Relaxed structures: Au4N3F3

In Au4N3F3, every F atom was replaced by H, Cl or Br. Each began in the structure of Au4N3F3, and the atoms and the lattice relaxed within its symmetry.

Au4N3H3 (C2), held on the lattice of Au4N3F3, relaxed in PBE:
{"group": "C2", "cell": {"a": 11.19, "b": 4.263, "c": 8.102, "beta": 126.77}, "sites": [["Au", "4c", 0.1157, 0.3835, 0.4405], ["Au", "4c", 0.1754, 0.3147, 0.0654], ["H", "2b", 0, 0.5411, 0.5], ["H", "4c", 0.1838, 0.553, 0.8963], ["N", "2a", 0, 0.5767, 0], ["N", "4c", 0.1947, 0.122, 0.318]]}
